Crystal record: Ta2VCo2Ni (C2/m)

Ta2VCo2Ni was built from Ta2VFe3 (R-3m) by replacing 66.7% of the Fe by Co in an ordered pattern, then replacing Fe by Mn, then replacing Mn by Ni.

Method
Our DFT code relaxed the cell in r2SCAN, with our DFT code's soft PAW datasets, plane waves to 500 eV, Gaussian smearing of 0.1 eV. That geometry also served for PBEsol+SOC (VASP). A copy was also relaxed with the hybrid HSE06 (our DFT code) and PBEsol (our DFT code).

Computing times, on virtual CPUs of a shared AMD EPYC server
Method | k-points | One run
r2SCAN (our DFT code) | 9×9×9 | 85 s on 1 CPU
PBEsol (our DFT code) | 9×9×9 | 63 s on 1 CPU
PBEsol+SOC (VASP) | 9×9×9 | not given
r2SCAN+rVV10 (our DFT code) | 9×9×9 | 58 s on 1 CPU
HSE06 (our DFT code) | 7×7×7 | 50 s on 4 CPUs
One run is the wall time to compute the 6-atom cell from scratch, at fixed geometry with those k-points, plus any analysis of its bands, orbitals and charges, which differs between methods.

The properties listed below are for a state with no moment on Co or Ni. HSE06 tends to make a metal's bands too wide and its moments too large, so a GGA is often nearer to measurement. The density of states is a broadened average over interpolated bands, and can be 20% or more from the value at the Fermi level itself.

Structure
The crystal is monoclinic (C2/m). Its primitive cell in POSCAR format:
Ta2VCo2Ni
1.0
2.4456 1.4119 3.8499
-2.3984 1.4233 3.8164
0.0335 -2.7887 3.8164
V Co Ni Ta
1 2 1 2
Direct
0 0 0
0 0 0.5
0 0.5 0
0.5 0 0
0.3722 0.3747 0.3747
0.6278 0.6253 0.6253

Properties
Property | r2SCAN | HSE06 | PBEsol | PBEsol+SOC
Formation energy (eV/atom) | −0.192 | −0.008 | −0.289 | n/a
Volume per atom (Å³) | 13.00 | 12.93 | 12.83 | n/a
Bulk modulus (GPa) | n/a | 254 | 253 | n/a
Density of states at E_F (states/eV per atom) | 0.95 | 0.50 | 1.08 | 1.11
Shear modulus (GPa) | n/a | 134 | 126 | n/a
Debye temperature from elasticity (K) | n/a | 460 | 447 | n/a
Highest phonon at Γ (cm⁻¹) | 358 | 361 | 364 | n/a

It has no band gap in r2SCAN, and the states at the Fermi level are mainly Ta d and Co d. It has none in HSE06 either.

Stability
At 0 K, r2SCAN finds no imaginary vibration at the zone centre.